Relaxed structures from a DFT study of interstitial N in ZnO (P63mc)

They can include metastable forms and reference structures, such as a clean host or a free molecule. Learned potentials proposed many of the starting structures, and made any amorphous part.

A periodic cell (NO36Zn36, charge -2, net moment 1 μB), relaxed in DD-RSH-CAM:
73
Lattice="9.7064 0 0 4.8532 8.406 0 0 0 10.4233" pbc="T T T"
Zn 3.202 1.847 0.012
Zn 8.084 4.667 -0.001
Zn 9.598 1.688 0.114
Zn 6.252 7.47 0.116
N 14.029 8.103 1.081
O 6.541 1.873 1.946
O 4.897 4.722 1.946
O 3.307 1.906 1.982
O 8.125 4.687 1.979
O 11.364 4.714 1.959
O 9.767 7.48 1.96
O 9.839 2.053 2.09
O 6.697 7.486 2.092
Zn 8.223 0.889 2.527
Zn 4.892 6.668 2.533
Zn 4.92 0.94 2.572
Zn 1.655 0.952 2.579
Zn 6.503 3.749 2.556
Zn 3.276 3.787 2.57
Zn 9.748 3.833 2.656
Zn 8.197 6.52 2.657
Zn 11.233 6.482 2.752
O 12.831 7.393 2.943
O 6.512 3.755 4.535
O 4.874 0.94 4.562
O 1.686 0.971 4.579
O 8.139 1.054 4.627
O 3.253 3.749 4.561
O 9.729 3.785 4.629
O 4.988 6.515 4.636
O 8.146 6.529 4.629
O 11.2 6.465 4.768
Zn 12.952 7.473 4.96
Zn 6.496 1.895 5.145
Zn 4.893 4.671 5.146
Zn 3.282 1.893 5.21
Zn 9.77 1.902 5.161
Zn 8.105 4.677 5.249
Zn 6.537 7.508 5.164
Zn 11.352 4.632 5.292
Zn 9.689 7.512 5.293
O 12.923 7.458 7.037
O 6.414 1.896 7.116
O 9.755 1.885 7.141
O 4.853 4.599 7.117
O 6.513 7.502 7.143
O 3.239 1.868 7.192
O 8.089 4.668 7.231
O 11.32 4.625 7.261
O 9.667 7.486 7.261
Zn 8.084 0.946 7.583
Zn 4.864 6.521 7.582
Zn 11.327 6.537 7.717
Zn 1.613 0.929 7.837
Zn 4.858 0.952 7.837
Zn 3.256 3.727 7.838
Zn 6.462 3.726 7.825
Zn 9.689 3.69 7.885
Zn 8.042 6.542 7.888
O 7.999 1.04 9.496
O 4.896 6.402 9.497
O 11.296 6.522 9.722
O 1.603 0.926 9.798
O 4.833 0.931 9.808
O 3.224 3.716 9.809
O 6.462 3.728 9.796
O 9.686 3.679 9.847
O 8.027 6.549 9.85
Zn 12.939 7.469 10.107
Zn 6.491 1.847 10.383
Zn 4.847 4.692 10.383
Zn 11.297 4.651 10.406
Zn 9.676 7.456 10.406

A periodic cell (NO36Zn36, charge -3), relaxed in DD-RSH-CAM:
73
Lattice="9.7064 0 0 4.8532 8.406 0 0 0 10.4233" pbc="T T T"
Zn 9.704 7.457 0.001
Zn 6.232 7.598 0.098
N 9.389 0.076 0.983
O 6.514 1.864 1.93
O 3.249 1.879 1.966
O 4.86 4.727 1.955
O 8.123 4.654 1.977
O 11.319 4.674 1.957
O 9.739 7.458 1.976
O 6.683 7.407 2.089
Zn 8.241 0.841 2.454
Zn 4.889 0.927 2.548
Zn 6.478 3.747 2.543
Zn 4.847 6.747 2.471
Zn 1.579 0.877 2.569
Zn 3.243 3.766 2.574
Zn 9.721 3.853 2.742
Zn 8.182 6.485 2.679
O 9.78 2.012 2.829
Zn 11.2 6.45 2.769
O 12.79 7.363 2.904
O 4.861 0.917 4.528
O 6.492 3.761 4.521
O 1.752 0.89 4.633
O 3.231 3.754 4.565
O 4.969 6.502 4.599
O 8.14 6.51 4.646
O 9.708 3.881 4.744
O 8.066 0.969 4.817
O 11.175 6.452 4.778
Zn 9.761 1.9 4.932
Zn 12.928 7.423 4.936
Zn 6.45 1.899 5.115
Zn 4.874 4.676 5.146
Zn 3.288 1.886 5.181
Zn 6.516 7.459 5.171
Zn 8.063 4.678 5.302
Zn 9.678 7.506 5.308
Zn 11.351 4.644 5.36
O 9.775 1.896 7.043
O 12.934 7.397 7.036
O 6.369 1.929 7.078
O 4.859 4.61 7.122
O 6.511 7.455 7.148
O 3.297 1.893 7.153
O 11.335 4.646 7.331
O 8.078 4.67 7.283
O 9.685 7.482 7.285
Zn 8.08 0.939 7.372
Zn 4.858 6.516 7.639
Zn 1.645 0.941 7.673
Zn 3.274 3.723 7.848
Zn 6.454 3.713 7.843
Zn 9.694 3.662 7.835
Zn 11.358 6.563 7.802
Zn 4.877 0.955 7.853
Zn 8.051 6.551 7.917
O 7.914 1.036 9.3
O 1.738 0.967 9.605
O 4.893 6.402 9.557
O 4.862 0.928 9.822
O 9.704 3.637 9.839
O 3.246 3.731 9.818
O 6.476 3.732 9.814
O 11.37 6.556 9.807
O 8.062 6.545 9.866
Zn 9.624 1.642 10.247
Zn 13.041 7.601 10.18
Zn 6.535 1.835 10.362
Zn 3.232 1.855 10.413
Zn 4.864 4.692 10.405
Zn 8.101 4.666 10.422
Zn 11.315 4.659 10.4

A periodic cell (NO36Zn36, charge +3), relaxed in HSE06:
73
Lattice="9.7064 0 0 4.8532 8.406 0 0 0 10.4233" pbc="T T T"
Zn 9.73 7.46 0.004
Zn 12.946 7.49 0.006
O 1.242 1.189 0.129
Zn 6.477 7.194 0.141
Zn 3.382 2 0.177
N 10.032 0.903 0.961
O 9.876 1.689 1.907
O 6.524 1.842 1.948
O 4.879 4.649 1.943
O 8.13 4.599 1.949
O 11.373 4.625 1.953
O 9.734 7.433 1.973
O 12.965 7.437 1.983
O 3.297 1.83 2.097
O 6.542 7.42 2.076
Zn 4.954 0.871 2.618
Zn 3.286 3.745 2.639
Zn 6.475 3.713 2.582
Zn 8.177 6.447 2.626
Zn 4.859 6.488 2.622
Zn 11.351 6.499 2.577
Zn 7.92 0.786 2.718
Zn 9.763 3.939 2.675
Zn 2.073 0.674 2.982
O 6.472 3.724 4.544
O 11.316 6.521 4.542
O 4.861 0.894 4.577
O 8.088 0.915 4.631
O 3.262 3.731 4.588
O 9.721 3.709 4.589
O 4.863 6.503 4.575
O 8.119 6.52 4.583
O 1.637 0.904 4.828
Zn 6.436 1.887 5.193
Zn 9.661 1.877 5.205
Zn 4.877 4.651 5.238
Zn 8.06 4.654 5.184
Zn 11.376 4.681 5.185
Zn 9.733 7.447 5.244
Zn 12.945 7.393 5.179
Zn 3.362 1.925 5.256
Zn 6.476 7.31 5.253
O 8.026 4.708 7.147
O 11.382 4.696 7.141
O 12.944 7.393 7.135
O 3.221 1.881 7.23
O 6.371 1.888 7.152
O 4.848 4.664 7.202
O 6.449 7.442 7.232
O 9.707 7.466 7.215
Zn 1.607 0.917 7.292
O 9.641 1.896 7.334
Zn 7.87 0.804 7.613
Zn 9.711 3.964 7.632
Zn 3.243 3.748 7.831
Zn 6.452 3.734 7.815
Zn 4.831 6.509 7.84
Zn 11.324 6.535 7.839
Zn 8.089 6.553 7.836
Zn 4.808 0.912 7.858
Zn 9.346 2.069 9.381
O 7.927 0.879 9.622
O 9.702 3.87 9.656
O 4.764 0.929 9.833
O 3.221 3.72 9.805
O 6.476 3.726 9.791
O 4.855 6.549 9.815
O 11.338 6.541 9.804
O 8.088 6.559 9.811
Zn 6.422 1.861 10.397
Zn 4.849 4.661 10.397
Zn 8.08 4.669 10.401
Zn 11.33 4.679 10.404

A periodic cell (NO36Zn36, charge +3), relaxed in DD-RSH-CAM:
73
Lattice="9.7064 0 0 4.8532 8.406 0 0 0 10.4233" pbc="T T T"
Zn 9.725 7.463 0.001
Zn 12.948 7.483 0.005
O 1.219 1.135 0.145
Zn 6.474 7.19 0.143
Zn 3.396 2.006 0.182
N 10.032 0.84 0.962
O 9.834 1.642 1.877
O 4.878 4.643 1.944
O 6.514 1.842 1.952
O 8.124 4.607 1.952
O 11.363 4.632 1.96
O 9.725 7.44 1.974
O 12.956 7.435 1.987
O 3.282 1.834 2.097
O 6.532 7.422 2.085
Zn 4.941 0.879 2.618
Zn 6.476 3.712 2.587
Zn 3.279 3.752 2.638
Zn 4.848 6.48 2.623
Zn 8.168 6.458 2.626
Zn 11.341 6.51 2.58
Zn 7.922 0.79 2.71
Zn 9.754 3.948 2.68
Zn 2.035 0.693 2.969
O 11.319 6.526 4.545
O 4.861 0.898 4.576
O 8.093 0.916 4.626
O 3.261 3.736 4.586
O 6.476 3.72 4.552
O 9.723 3.711 4.592
O 4.858 6.499 4.577
O 8.119 6.521 4.582
O 1.635 0.907 4.836
Zn 3.362 1.929 5.245
Zn 6.441 1.879 5.197
Zn 9.653 1.884 5.208
Zn 4.877 4.649 5.237
Zn 8.061 4.659 5.188
Zn 11.378 4.688 5.188
Zn 6.474 7.309 5.24
Zn 9.731 7.449 5.241
Zn 12.945 7.399 5.186
O 8.033 4.705 7.149
O 11.385 4.703 7.144
O 12.948 7.401 7.141
Zn 1.615 0.915 7.244
O 3.231 1.883 7.217
O 6.387 1.881 7.155
O 4.852 4.66 7.203
O 6.452 7.438 7.217
O 9.702 7.471 7.216
O 9.652 1.899 7.347
Zn 7.894 0.812 7.635
Zn 9.718 3.963 7.635
Zn 3.243 3.747 7.828
Zn 6.457 3.732 7.812
Zn 4.836 6.507 7.835
Zn 11.323 6.543 7.832
Zn 8.087 6.552 7.833
Zn 4.816 0.919 7.854
Zn 9.381 2.076 9.389
O 7.959 0.889 9.64
O 9.708 3.878 9.654
O 4.776 0.937 9.836
O 3.218 3.72 9.808
O 6.481 3.724 9.793
O 4.856 6.541 9.815
O 11.337 6.549 9.801
O 8.084 6.558 9.813
Zn 6.436 1.86 10.397
Zn 4.852 4.655 10.395
Zn 8.085 4.671 10.4
Zn 11.333 4.692 10.407
